Mo3WN8 (P-6m2)

This crystal was built from MoN2 (P-6m2) by replacing 25% of the Mo by W in an ordered pattern.

How was it computed?
The geometry is from r2SCAN (our DFT code, 500 eV cutoff) under symmetry constraints. Values from the hybrid HSE06 (our DFT code) and PBEsol (our DFT code) follow a separate relaxation.

Computing times, on virtual CPUs of a shared AMD EPYC server
Method | k-points | One run
r2SCAN (our DFT code) | 7×6×6 | 38 s on 1 CPU
PBEsol (our DFT code) | 7×6×6 | 20 s on 1 CPU
r2SCAN+rVV10+SOC (our DFT code) | 7×6×6 | 86 s on 1 CPU
HSE06 (our DFT code) | 4×3×3 | 57 s on 1 CPU
RPA@r2SCAN (VASP) | n/a | not given
One run is the wall time to compute the 12-atom cell from scratch, at fixed geometry with those k-points, plus any analysis of its bands, orbitals and charges, which differs between methods. Semilocal runs correct the energies, forces and stresses of HSE06 (our DFT code) for a coarse k-mesh, and a single run's time leaves them out. The RPA's time for a cell covers about twenty starts of its program, on the primitive cell and several k-meshes, which count as one run.

Spin-orbit coupling is left out of the properties listed below, though the crystal holds W. The HSE06 k-mesh is coarse, which can put its gap about 0.05 eV off.

Where are the atoms?
data_Mo3WN8
_symmetry_space_group_name_H-M 'P-6m2'
_symmetry_Int_Tables_number 187
_cell_length_a 5.815
_cell_length_b 5.815
_cell_length_c 3.879
_cell_angle_alpha 90
_cell_angle_beta 90
_cell_angle_gamma 120
loop_
_atom_site_label
_atom_site_fract_x
_atom_site_fract_y
_atom_site_fract_z
N1 0.3358 0.1679 0.3194
N2 0.3333 0.6667 0.3207
W1 0.6667 0.3333 0
Mo1 0.1669 0.3338 0

What is known of its stability?
At 0 K, r2SCAN finds no imaginary vibration at the zone centre. The RPA's numerical error is about 5 meV per atom in a crystal with a clear gap and 15 in one without, or at times three times that, so it doesn't resolve smaller differences. Between two structures, the frozen 4f shell of W can add up to 5 meV per atom for each 1% by which their volumes differ. In RPA@r2SCAN (VASP), at the r2SCAN geometry, this crystal's formation energy from the elements is −0.206 eV/atom, and its energy of mixing from MoN2 and WN2 in the P-6m2 structure is −1.8 meV/atom.

What does the calculation predict?
Property | Method and value
Band gap (eV) | r2SCAN gives 1.09, HSE06 gives 1.36, PBEsol gives 1.05
Formation energy (eV/atom) | r2SCAN gives −0.392, HSE06 gives −0.286, PBEsol gives −0.502
Volume per atom (Å³) | r2SCAN gives 9.47, HSE06 gives 9.28, PBEsol gives 9.34
Mean static permittivity | r2SCAN gives 14.5, PBEsol gives 14.8
Bulk modulus (GPa) | HSE06 gives 380, PBEsol gives 360

In r2SCAN the gap is indirect; the valence edge is mainly N p and Mo d; the conduction edge is mainly Mo d. In VASP, PBEsol gives a formation energy of −0.546 eV/atom (while in our DFT code it gives −0.502 eV/atom).